Relaxed structures: Ni2Ge

In Ni2Ge, every Ge atom was replaced by Si, In or Sn. Each began in the structure of Ni2Ge, and the atoms and the lattice relaxed within its symmetry.

Ni2Ge (P63/mmc), unstable to distortion according to a learned potential, relaxed in revTPSS (VASP):
{"group": "P6_3/mmc", "cell": {"a": 3.952, "c": 4.951}, "sites": [["Ge", "2c", "1/3", "2/3", 0.25], ["Ni", "2a", 0, 0, 0], ["Ni", "2d", "1/3", "2/3", 0.75]]}

Ni2Si (P63/mmc), unstable to distortion according to a learned potential, relaxed in revTPSS (VASP):
{"group": "P6_3/mmc", "cell": {"a": 3.869, "c": 4.887}, "sites": [["Ni", "2a", 0, 0, 0], ["Ni", "2d", "1/3", "2/3", 0.75], ["Si", "2c", "1/3", "2/3", 0.25]]}

Ni2In (P63/mmc), unstable to distortion according to a learned potential, relaxed in LDA (GPAW):
{"group": "P6_3/mmc", "cell": {"a": 4.198, "c": 5.088}, "sites": [["In", "2c", "1/3", "2/3", 0.25], ["Ni", "2a", 0, 0, 0], ["Ni", "2d", "1/3", "2/3", 0.75]]}

Ni2In (P63/mmc), unstable to distortion according to a learned potential, relaxed in revTPSS (VASP):
{"group": "P6_3/mmc", "cell": {"a": 4.249, "c": 5.147}, "sites": [["In", "2c", "1/3", "2/3", 0.25], ["Ni", "2a", 0, 0, 0], ["Ni", "2d", "1/3", "2/3", 0.75]]}

Ni2Sn (P63/mmc), relaxed in LDA (GPAW):
{"group": "P6_3/mmc", "cell": {"a": 4.182, "c": 5.142}, "sites": [["Ni", "2a", 0, 0, 0], ["Ni", "2d", "1/3", "2/3", 0.75], ["Sn", "2c", "1/3", "2/3", 0.25]]}

Ni2Sn (P63/mmc), relaxed in revTPSS (VASP):
{"group": "P6_3/mmc", "cell": {"a": 4.235, "c": 5.181}, "sites": [["Ni", "2a", 0, 0, 0], ["Ni", "2d", "1/3", "2/3", 0.75], ["Sn", "2c", "1/3", "2/3", 0.25]]}

Ni2Si (P63/mmc), held on the lattice of Ni2Ge, spin-polarized, relaxed in r2SCAN (VASP):
{"group": "P6_3/mmc", "cell": {"a": 3.981, "c": 5.031}, "sites": [["Ni", "2a", 0, 0, 0], ["Ni", "2d", "1/3", "2/3", 0.75], ["Si", "2c", "1/3", "2/3", 0.25]]}

Ni2Si (P63/mmc), held on the lattice of Ni2Ge, spin-polarized, relaxed in PBEsol (VASP):
{"group": "P6_3/mmc", "cell": {"a": 3.975, "c": 5.01}, "sites": [["Ni", "2a", 0, 0, 0], ["Ni", "2d", "1/3", "2/3", 0.75], ["Si", "2c", "1/3", "2/3", 0.25]]}

Ni2Si (P63/mmc), held on the lattice of Ni2Ge, spin-polarized, relaxed in LDA (GPAW):
{"group": "P6_3/mmc", "cell": {"a": 3.934, "c": 4.963}, "sites": [["Ni", "2a", 0, 0, 0], ["Ni", "2d", "1/3", "2/3", 0.75], ["Si", "2c", "1/3", "2/3", 0.25]]}

Ni2Si (P63/mmc), held on the lattice of Ni2Ge, spin-polarized, relaxed in revTPSS (VASP):
{"group": "P6_3/mmc", "cell": {"a": 3.952, "c": 4.951}, "sites": [["Ni", "2a", 0, 0, 0], ["Ni", "2d", "1/3", "2/3", 0.75], ["Si", "2c", "1/3", "2/3", 0.25]]}
